Relaxed structures: LaLuCu2O2Se2

A uniaxial stress strained LaLuCu2O2Se2 along [100]. Positive strain is tensile. The atoms and the rest of the lattice relaxed, so that the only stress is the imposed one.

LaLuCu2O2Se2 (P4mm), relaxed in r2SCAN+D4:
{"group": "P4mm", "cell": {"a": 3.92, "c": 8.719}, "sites": [["Cu", "2c", 0, 0.5, 0.619], ["La", "1a", 0, 0, 0.9877], ["Lu", "1b", 0.5, 0.5, 0.2544], ["O", "2c", 0, 0.5, 0.1393], ["Se", "1a", 0, 0, 0.4455], ["Se", "1b", 0.5, 0.5, 0.7983]]}

LaLuCu2O2Se2 (P4mm), -0.8% uniaxial strain along [100], relaxed in r2SCAN:
{"group": "Pmm2", "cell": {"a": 3.901, "b": 3.937, "c": 8.806}, "sites": [["Cu", "1b", 0, 0.5, 0.6184], ["Cu", "1c", 0.5, 0, 0.6202], ["La", "1a", 0, 0, 0.9882], ["Lu", "1d", 0.5, 0.5, 0.2537], ["O", "1b", 0, 0.5, 0.1386], ["O", "1c", 0.5, 0, 0.1396], ["Se", "1a", 0, 0, 0.4459], ["Se", "1d", 0.5, 0.5, 0.798]]}

LaLuCu2O2Se2 (P4mm), -0.8% uniaxial strain along [100], relaxed in PBEsol:
{"group": "Pmm2", "cell": {"a": 3.873, "b": 3.908, "c": 8.628}, "sites": [["Cu", "1b", 0, 0.5, 0.6188], ["Cu", "1c", 0.5, 0, 0.6207], ["La", "1a", 0, 0, 0.9858], ["Lu", "1d", 0.5, 0.5, 0.2561], ["O", "1b", 0, 0.5, 0.1382], ["O", "1c", 0.5, 0, 0.1394], ["Se", "1a", 0, 0, 0.4445], ["Se", "1d", 0.5, 0.5, 0.7992]]}

LaLuCu2O2Se2 (P4mm), -0.8% uniaxial strain along [100], relaxed in r2SCAN+D4:
{"group": "Pmm2", "cell": {"a": 3.889, "b": 3.924, "c": 8.751}, "sites": [["Cu", "1b", 0, 0.5, 0.6181], ["Cu", "1c", 0.5, 0, 0.62], ["La", "1a", 0, 0, 0.9877], ["Lu", "1d", 0.5, 0.5, 0.2548], ["O", "1b", 0, 0.5, 0.1387], ["O", "1c", 0.5, 0, 0.1398], ["Se", "1a", 0, 0, 0.4451], ["Se", "1d", 0.5, 0.5, 0.7982]]}

LaLuCu2O2Se2 (P4mm), -1.6% uniaxial strain along [100], relaxed in r2SCAN:
{"group": "Pmm2", "cell": {"a": 3.87, "b": 3.941, "c": 8.84}, "sites": [["Cu", "1b", 0, 0.5, 0.6175], ["Cu", "1c", 0.5, 0, 0.6212], ["La", "1a", 0, 0, 0.9883], ["Lu", "1d", 0.5, 0.5, 0.2541], ["O", "1b", 0, 0.5, 0.138], ["O", "1c", 0.5, 0, 0.1402], ["Se", "1a", 0, 0, 0.4455], ["Se", "1d", 0.5, 0.5, 0.7978]]}

LaLuCu2O2Se2 (P4mm), -1.6% uniaxial strain along [100], relaxed in PBEsol:
{"group": "Pmm2", "cell": {"a": 3.841, "b": 3.912, "c": 8.664}, "sites": [["Cu", "1b", 0, 0.5, 0.6178], ["Cu", "1c", 0.5, 0, 0.6218], ["La", "1a", 0, 0, 0.9858], ["Lu", "1d", 0.5, 0.5, 0.2564], ["O", "1b", 0, 0.5, 0.1375], ["O", "1c", 0.5, 0, 0.14], ["Se", "1a", 0, 0, 0.4441], ["Se", "1d", 0.5, 0.5, 0.799]]}

LaLuCu2O2Se2 (P4mm), -1.6% uniaxial strain along [100], relaxed in r2SCAN+D4:
{"group": "Pmm2", "cell": {"a": 3.858, "b": 3.929, "c": 8.785}, "sites": [["Cu", "1b", 0, 0.5, 0.6172], ["Cu", "1c", 0.5, 0, 0.621], ["La", "1a", 0, 0, 0.9877], ["Lu", "1d", 0.5, 0.5, 0.2552], ["O", "1b", 0, 0.5, 0.1382], ["O", "1c", 0.5, 0, 0.1404], ["Se", "1a", 0, 0, 0.4447], ["Se", "1d", 0.5, 0.5, 0.798]]}

LaLuCu2O2Se2 (P4mm), -2.4% uniaxial strain along [100], relaxed in r2SCAN:
{"group": "Pmm2", "cell": {"a": 3.838, "b": 3.946, "c": 8.873}, "sites": [["Cu", "1b", 0, 0.5, 0.6165], ["Cu", "1c", 0.5, 0, 0.6222], ["La", "1a", 0, 0, 0.9883], ["Lu", "1d", 0.5, 0.5, 0.2545], ["O", "1b", 0, 0.5, 0.1374], ["O", "1c", 0.5, 0, 0.1408], ["Se", "1a", 0, 0, 0.4451], ["Se", "1d", 0.5, 0.5, 0.7977]]}

LaLuCu2O2Se2 (P4mm), -2.4% uniaxial strain along [100], relaxed in PBEsol:
{"group": "Pmm2", "cell": {"a": 3.81, "b": 3.917, "c": 8.7}, "sites": [["Cu", "1b", 0, 0.5, 0.6168], ["Cu", "1c", 0.5, 0, 0.6229], ["La", "1a", 0, 0, 0.9859], ["Lu", "1d", 0.5, 0.5, 0.2567], ["O", "1b", 0, 0.5, 0.1368], ["O", "1c", 0.5, 0, 0.1407], ["Se", "1a", 0, 0, 0.4438], ["Se", "1d", 0.5, 0.5, 0.7989]]}

LaLuCu2O2Se2 (P4mm), -2.4% uniaxial strain along [100], relaxed in r2SCAN+D4:
{"group": "Pmm2", "cell": {"a": 3.827, "b": 3.933, "c": 8.819}, "sites": [["Cu", "1b", 0, 0.5, 0.6162], ["Cu", "1c", 0.5, 0, 0.6221], ["La", "1a", 0, 0, 0.9878], ["Lu", "1d", 0.5, 0.5, 0.2555], ["O", "1b", 0, 0.5, 0.1376], ["O", "1c", 0.5, 0, 0.1411], ["Se", "1a", 0, 0, 0.4444], ["Se", "1d", 0.5, 0.5, 0.7979]]}

LaLuCu2O2Se2 (P4mm), -2.4% uniaxial strain along [100], other dimensions held, relaxed in r2SCAN:
{"group": "Pmm2", "cell": {"a": 3.838, "b": 3.933, "c": 8.773}, "sites": [["Cu", "1b", 0, 0.5, 0.6165], ["Cu", "1c", 0.5, 0, 0.6217], ["La", "1a", 0, 0, 0.9873], ["Lu", "1d", 0.5, 0.5, 0.2559], ["O", "1b", 0, 0.5, 0.1379], ["O", "1c", 0.5, 0, 0.1409], ["Se", "1a", 0, 0, 0.4444], ["Se", "1d", 0.5, 0.5, 0.798]]}

LaLuCu2O2Se2 (P4mm), -2.4% uniaxial strain along [100], other dimensions held, relaxed in PBEsol:
{"group": "Pmm2", "cell": {"a": 3.81, "b": 3.904, "c": 8.593}, "sites": [["Cu", "1b", 0, 0.5, 0.6167], ["Cu", "1c", 0.5, 0, 0.6221], ["La", "1a", 0, 0, 0.9848], ["Lu", "1d", 0.5, 0.5, 0.2584], ["O", "1b", 0, 0.5, 0.1374], ["O", "1c", 0.5, 0, 0.1409], ["Se", "1a", 0, 0, 0.4428], ["Se", "1d", 0.5, 0.5, 0.7994]]}

LaLuCu2O2Se2 (P4mm), -2.4% uniaxial strain along [100], other dimensions held, relaxed in r2SCAN+D4:
{"group": "Pmm2", "cell": {"a": 3.827, "b": 3.921, "c": 8.717}, "sites": [["Cu", "1b", 0, 0.5, 0.6161], ["Cu", "1c", 0.5, 0, 0.6215], ["La", "1a", 0, 0, 0.9868], ["Lu", "1d", 0.5, 0.5, 0.257], ["O", "1b", 0, 0.5, 0.1381], ["O", "1c", 0.5, 0, 0.1412], ["Se", "1a", 0, 0, 0.4436], ["Se", "1d", 0.5, 0.5, 0.7983]]}
